ZrTaW2Ge2 (P4mm)

This crystal was built from ZrTaV2Ge2 (P4mm) by replacing V by W.

Method
r2SCAN: meta-GGA DFT (our DFT code), gave the structure
HSE06: hybrid DFT (our DFT code), relaxed for itself
PET-OMat-S: machine-learned potential, relaxed for itself
r2SCAN-L: meta-GGA DFT (VASP), relaxed for itself

Computing times, on virtual CPUs of a shared AMD EPYC server
Method | k-points | One run
r2SCAN (our DFT code) | 10×10×5 | 68 s on 1 CPU
r2SCAN (VASP) | 10×10×5 | not given
LAK (VASP) | 10×10×5 | not given
r2SCAN-L (VASP) | 10×10×5 | not given
HSE06 (our DFT code) | 8×8×4 | 56 s on 4 CPUs
PET-OMat-S | n/a | under 1 s on 1 CPU
One run is the wall time to compute the 6-atom cell from scratch, at fixed geometry with those k-points, plus any analysis of its bands, orbitals and charges, which differs between methods.

A machine-learned potential finds that this structure, once disturbed, distorts and gains at least 15 meV per atom. HSE06 tends to make a metal's bands too wide and its moments too large, so a GGA is often nearer to measurement. r2SCAN-L is an orbital-free form of r2SCAN, which takes the density's Laplacian in place of the kinetic energy density. The density of states is a broadened average over interpolated bands, and can be 20% or more from the value at the Fermi level itself.

Properties
Method | Formation energy (eV/atom) | Volume per atom (Å³) | Density of states at E_F (states/eV per atom) | Highest phonon at Γ (cm⁻¹)
r2SCAN | −0.241 | 16.98 | 0.65 | 264
HSE06 | −0.274 | 16.87 | 0.49 | 270
PET-OMat-S | −0.225 | 17.28 | n/a | 253
r2SCAN-L | −0.180 | 17.14 | 0.71 | n/a

It has no band gap in r2SCAN, and the states at the Fermi level are mainly W d and Ta d. It has none in HSE06 either.

Stability
At 0 K, r2SCAN finds no imaginary vibration at the zone centre, though PBEsol in our DFT code finds it unstable against strain.

Structure
The crystal is tetragonal (P4mm). Its primitive cell in POSCAR format:
ZrTaW2Ge2
1.0
3.7687 0 0
0 3.7687 0
0 0 7.1732
W Ge Zr Ta
2 2 1 1
Direct
0.5 0 0.631
0 0.5 0.631
0 0 0.361
0.5 0.5 0.9061
0 0 0.9866
0.5 0.5 0.287